Relaxed structures: CaSO4

In CaSO4, one Ca atom in 6 was replaced by Na, Mg or Y. All runs used one cell of 36 atoms, in which the atoms and the lattice relaxed.

CaSO4 (P6422), relaxed in r2SCAN:
{"group": "P6_422", "cell": {"a": 6.987, "c": 6.28}, "sites": [["Ca", "3c", 0, 0.5, "1/3"], ["O", "12k", 0.1363, 0.4472, 0.6917], ["S", "3d", 0, 0.5, "5/6"]]}

CaSO4 (P6422), relaxed in r2SCAN+rVV10:
{"group": "P6_422", "cell": {"a": 6.956, "c": 6.257}, "sites": [["Ca", "3d", 0, 0.5, "5/6"], ["O", "12k", 0.1367, 0.4466, 0.1913], ["S", "3c", 0, 0.5, "1/3"]]}

Na substituting for Ca in CaSO4 (P6422), 1 in 6, spin-polarized, relaxed in r2SCAN:
{"group": "C222", "cell": {"a": 6.975, "b": 12.103, "c": 12.635}, "sites": [["Ca", "2d", 0, 0, 0.5], ["Ca", "4k", 0.25, 0.25, 0.1655], ["Ca", "4k", 0.25, 0.25, 0.6659], ["Na", "2a", 0, 0, 0], ["O", "8l", 0.0865, 0.2758, 0.3457], ["O", "8l", 0.0874, 0.2766, 0.8471], ["O", "8l", 0.1195, 0.0711, 0.186], ["O", "8l", 0.1245, 0.0667, 0.6758], ["O", "8l", 0.2078, 0.1552, 0.9876], ["O", "8l", 0.2091, 0.1553, 0.4863], ["S", "4i", 0, 0, 0.2532], ["S", "4k", 0.25, 0.25, 0.416], ["S", "4k", 0.25, 0.25, 0.9185]]}

Na substituting for Ca in CaSO4 (P6422), 1 in 6, spin-polarized, relaxed in PBEsol:
{"group": "C222", "cell": {"a": 6.965, "b": 12.105, "c": 12.601}, "sites": [["Ca", "2d", 0, 0, 0.5], ["Ca", "4k", 0.25, 0.25, 0.1651], ["Ca", "4k", 0.25, 0.25, 0.6665], ["Na", "2a", 0, 0, 0], ["O", "8l", 0.0856, 0.276, 0.345], ["O", "8l", 0.0864, 0.2761, 0.8463], ["O", "8l", 0.1209, 0.0711, 0.1863], ["O", "8l", 0.1248, 0.0672, 0.6744], ["O", "8l", 0.2089, 0.1547, 0.9885], ["O", "8l", 0.209, 0.155, 0.4871], ["S", "4i", 0, 0, 0.2538], ["S", "4k", 0.25, 0.25, 0.416], ["S", "4k", 0.25, 0.25, 0.9187]]}

Mg substituting for Ca in CaSO4 (P6422), 1 in 6, relaxed in r2SCAN:
36
Lattice="6.9745 -0.0205 0.0358 -3.5046 5.9285 -0.0017 0.0638 0.0342 12.5313" pbc="T T T"
O 5.557 1.825 0.168
O -2.044 4.141 0.155
S -1.715 2.975 1.032
O -0.575 3.318 1.909
O 4.128 2.633 1.964
O 2.936 5.322 2
Ca 1.803 3.123 2.134
O 1.166 0.986 2.495
S 0.175 0.105 3.093
O 6.154 0.783 3.97
O -2.668 5.066 3.984
Ca -1.717 2.954 4.168
O 2.901 2.672 4.38
O 0.629 3.329 4.362
S 1.752 2.964 5.253
O 1.448 1.796 6.105
O 2.025 4.077 6.185
Ca 3.47 5.888 6.31
O -1.998 4.122 6.4
O 5.541 1.813 6.485
S 5.25 2.975 7.353
O 4.102 2.684 8.232
O -0.594 3.333 8.209
Ca 1.742 2.91 8.401
O 0.813 0.778 8.587
O 2.594 5.053 8.59
S 6.816 0.049 9.484
O 5.877 0.93 10.164
Ca 5.21 3.076 10.501
O -2.918 5.263 10.517
O 2.881 2.524 10.642
O 0.631 3.267 10.653
S 1.75 2.862 11.532
O 1.394 1.704 12.386
O 2.115 3.989 12.437
Mg 3.622 5.783 12.553

Mg substituting for Ca in CaSO4 (P6422), 1 in 6, relaxed in PBEsol:
36
Lattice="6.9658 -0.0166 0.0364 -3.4969 5.9218 -0.0038 0.065 0.0305 12.4961" pbc="T T T"
O -2.042 4.128 0.141
O 5.557 1.809 0.165
S -1.711 2.963 1.03
O -0.569 3.314 1.914
O 4.119 2.624 1.97
O 2.922 5.303 1.997
Ca 1.802 3.11 2.125
O 1.164 0.981 2.47
S 0.172 0.101 3.088
O 6.142 0.791 3.972
O -2.654 5.059 3.988
Ca -1.713 2.952 4.157
O 0.623 3.329 4.337
O 2.904 2.669 4.355
S 1.751 2.965 5.236
O 1.448 1.794 6.098
O 2.025 4.085 6.172
Ca 3.472 5.887 6.29
O -1.996 4.122 6.375
O 5.537 1.808 6.455
S 5.244 2.972 7.333
O 4.092 2.675 8.218
O -0.589 3.328 8.197
Ca 1.741 2.914 8.375
O 2.598 5.05 8.548
O 0.823 0.786 8.553
S 6.819 0.05 9.456
O 5.875 0.927 10.154
Ca 5.206 3.065 10.471
O -2.89 5.245 10.485
O 2.885 2.528 10.599
O 0.624 3.27 10.611
S 1.749 2.865 11.496
O 1.397 1.704 12.358
O 2.112 3.998 12.408
Mg 3.605 5.787 12.516

Y substituting for Ca in CaSO4 (P6422), 1 in 6, spin-polarized, relaxed in r2SCAN:
{"group": "C222", "cell": {"a": 6.951, "b": 12.292, "c": 12.548}, "sites": [["Ca", "2d", 0, 0, 0.5], ["Ca", "4k", 0.25, 0.25, 0.1662], ["Ca", "4k", 0.25, 0.25, 0.6674], ["O", "8l", 0.0861, 0.2748, 0.3465], ["O", "8l", 0.089, 0.2804, 0.8443], ["O", "8l", 0.1147, 0.0703, 0.1789], ["O", "8l", 0.1261, 0.0648, 0.6786], ["O", "8l", 0.1984, 0.159, 0.9869], ["O", "8l", 0.2091, 0.1564, 0.4882], ["S", "4i", 0, 0, 0.251], ["S", "4k", 0.25, 0.25, 0.4177], ["S", "4k", 0.25, 0.25, 0.9158], ["Y", "2a", 0, 0, 0]]}

Y substituting for Ca in CaSO4 (P6422), 1 in 6, spin-polarized, relaxed in PBEsol:
{"group": "C222", "cell": {"a": 6.952, "b": 12.213, "c": 12.506}, "sites": [["Ca", "2d", 0, 0, 0.5], ["Ca", "4k", 0.25, 0.25, 0.1663], ["Ca", "4k", 0.25, 0.25, 0.6671], ["O", "8l", 0.0856, 0.2753, 0.3456], ["O", "8l", 0.088, 0.2803, 0.8433], ["O", "8l", 0.1163, 0.07, 0.1763], ["O", "8l", 0.1259, 0.0657, 0.679], ["O", "8l", 0.1994, 0.1574, 0.9875], ["O", "8l", 0.2088, 0.1555, 0.489], ["S", "4i", 0, 0, 0.2499], ["S", "4k", 0.25, 0.25, 0.4175], ["S", "4k", 0.25, 0.25, 0.9155], ["Y", "2a", 0, 0, 0]]}

Y substituting for Ca in CaSO4 (P6422), 1 in 6, spin-polarized, relaxed in r2SCAN+rVV10:
{"group": "C222", "cell": {"a": 6.92, "b": 12.232, "c": 12.504}, "sites": [["Ca", "2d", 0, 0, 0.5], ["Ca", "4k", 0.25, 0.25, 0.1661], ["Ca", "4k", 0.25, 0.25, 0.6673], ["O", "8l", 0.0856, 0.2751, 0.3462], ["O", "8l", 0.0886, 0.281, 0.8441], ["O", "8l", 0.1149, 0.0707, 0.1786], ["O", "8l", 0.1271, 0.0649, 0.6785], ["O", "8l", 0.198, 0.1587, 0.9872], ["O", "8l", 0.209, 0.156, 0.4884], ["S", "4i", 0, 0, 0.251], ["S", "4k", 0.25, 0.25, 0.4176], ["S", "4k", 0.25, 0.25, 0.9157], ["Y", "2a", 0, 0, 0]]}
